Nb2WCrN2 (P4mm)

The starting structure is that of NbCrN (P4/nmm), with half of the Cr replaced by W in one ordered arrangement.

Method
The DFT code relaxed the cell in PBE, with the DFT code's soft PAW datasets, plane waves to 420 eV, Gaussian smearing of 0.1 eV. A copy was also relaxed with the machine-learned potential PET-OMat-S and r2SCAN.

Computing times, on virtual CPUs of a shared Intel Xeon (Granite Rapids) server
Method | k-points | One run
PBE | 13×13×5 | 42 s on 1 CPU
r2SCAN | 13×13×5 | 29 s on 1 CPU
PET-OMat-S | n/a | under 1 s on 1 CPU
One run is the wall time to compute the 6-atom cell from scratch, at fixed geometry with those k-points, plus any analysis of its bands, orbitals and charges, which differs between methods.

The density of states is a broadened average over interpolated bands, and can be 20% or more from the value at the Fermi level itself. The properties listed below are for a state with no moment on Cr.

Properties
Property | PBE | PET-OMat-S | r2SCAN
Formation energy (eV/atom) | −0.753 | −0.683 | −0.840
Volume per atom (Å³) | 11.91 | 12.05 | 11.78
Bulk modulus (GPa) | 293 | 285 | n/a
Density of states at E_F (states/eV per atom) | 0.33 | n/a | 0.31
Shear modulus (GPa) | 167 | 140 | n/a
Debye temperature from elasticity (K) | 579 | 533 | n/a
Highest phonon at Γ (cm⁻¹) | 573 | 548 | n/a

It has no band gap in PBE, and the states at the Fermi level are mainly Nb d and Cr d.

Stability
At 0 K, PBE finds no imaginary vibration at the zone centre.

Structure
The crystal is tetragonal (P4mm). Its primitive cell in extended XYZ format, in Å:
6
Lattice="3.0646 0 0 0 3.0646 0 0 0 7.6062" pbc="T T T"
N 0 0 0.993
N 1.532 1.532 6.566
Cr 1.532 1.532 4.553
Nb 1.532 1.532 1.251
Nb 0 0 6.303
W 0 0 3.153